Relaxed structures: SrSnS2

In SrSnS2, one S atom in 16 (next to 4 Sn and 2 Sr) was replaced by O, P or Br. All runs used one cell of 32 atoms, in which the atoms and the lattice relaxed.

O substituting for S (next to 4 Sn and 2 Sr) in SrSnS2 (Pmc21), 1 in 16, relaxed in PBEsol:
32
Lattice="0 -8.3833 0.0065 8.232 -4.1917 0.0033 0 4.1825 11.6833" pbc="T T T"
Sr 0 -0.07 0.292
Sn 6.416 -10.497 2.846
S 4.235 -8.13 2.78
Sn 6.109 -6.395 2.842
Sn 1.816 -6.306 2.842
S 0 -4.008 2.791
S 3.997 -3.939 2.776
Sn 2.123 -2.204 2.839
O 0 0.818 2.854
Sr 0 0.063 5.326
S 2.031 -6.234 5.52
S 6.172 -6.243 5.5
S 2.06 -2.051 5.497
S 6.201 -2.043 5.517
Sr 4.117 -8.324 5.708
Sr 4.116 -4.132 5.705
Sr 0 -4.127 5.822
S 0 -0.278 8.503
S 4.128 -4.488 8.632
S 4.104 -0.297 8.628
Sn 2.031 -6.293 8.707
Sn 6.201 -6.316 8.693
Sn 2.031 -2.124 8.69
Sn 6.201 -2.101 8.704
S 0 -4.459 8.785
S 6.203 -6.382 11.372
S 2.029 -2.19 11.369
S 6.182 -2.17 11.394
Sr 0 -0.076 11.44
S 2.05 2.021 11.39
Sr 4.123 -4.281 11.535
Sr 4.109 -0.089 11.532

P substituting for S (next to 4 Sn and 2 Sr) in SrSnS2 (Pmc21), 1 in 16, relaxed in PBEsol:
32
Lattice="0 -8.3732 0.0071 8.2381 -4.1866 0.0036 0 4.1765 11.8458" pbc="T T T"
S 3.999 -8.121 2.829
S 0 -3.854 2.831
S 4.239 -3.935 2.826
P 0 0.092 2.793
Sn 1.974 -6.423 2.935
Sn 6.259 -6.152 2.945
Sn 6.264 -2.236 2.932
Sn 1.98 -1.966 2.942
S 2.059 -6.226 5.609
S 6.177 -6.213 5.607
S 2.061 -2.026 5.603
S 6.179 -2.039 5.605
Sr 4.124 -8.309 5.773
Sr 0 -4.121 5.756
Sr 4.114 -4.122 5.77
Sr 0 0.067 5.839
S 0 -4.458 8.704
Sn 2.062 -6.282 8.833
Sn 6.172 -6.262 8.833
S 4.115 -4.444 8.756
Sn 2.066 -2.076 8.83
Sn 6.176 -2.095 8.829
S 0 -0.253 8.795
S 4.123 -0.257 8.752
S 6.173 -6.349 11.484
S 2.065 -2.162 11.481
S 6.177 -2.164 11.494
S 2.061 2.023 11.491
Sr 0 -4.262 11.62
Sr 4.121 -4.266 11.731
Sr 4.117 -0.079 11.727
Sr 0 -0.08 11.75

Br substituting for S (next to 4 Sn and 2 Sr) in SrSnS2 (Pmc21), 1 in 16, relaxed in PBEsol:
32
Lattice="0 -8.3683 0.0972 8.3795 -4.1841 0.0486 0 4.0463 11.8074" pbc="T T T"
Br 0 -0.002 2.822
S 0 -4.179 2.888
S 4.191 -4.183 2.905
Sn 2.213 -2.272 2.943
Sn 6.181 -10.247 3.03
S 4.189 -8.368 2.953
Sn 6.167 -6.456 2.991
Sn 2.199 -6.063 2.981
S 6.282 -6.251 5.633
S 2.099 -6.226 5.63
S 2.097 -2.067 5.584
S 6.281 -2.042 5.581
Sr 4.178 -8.33 5.936
Sr 0 -4.147 5.851
Sr 4.201 -4.146 5.887
Sr 0 0.045 5.91
S 0 -4.567 8.78
S 4.184 -4.555 8.82
S 0 -0.383 8.785
S 4.196 -0.371 8.771
Sn 2.108 -6.374 8.9
Sn 6.275 -6.373 8.912
Sn 2.104 -2.189 8.863
Sn 6.272 -2.189 8.852
S 2.096 -2.233 11.542
S 6.285 -2.241 11.53
S 2.095 1.943 11.481
S 6.283 -6.417 11.591
Sr 0 -4.335 11.637
Sr 4.179 -4.335 11.732
Sr 4.201 -0.151 11.684
Sr 0 -0.15 11.697
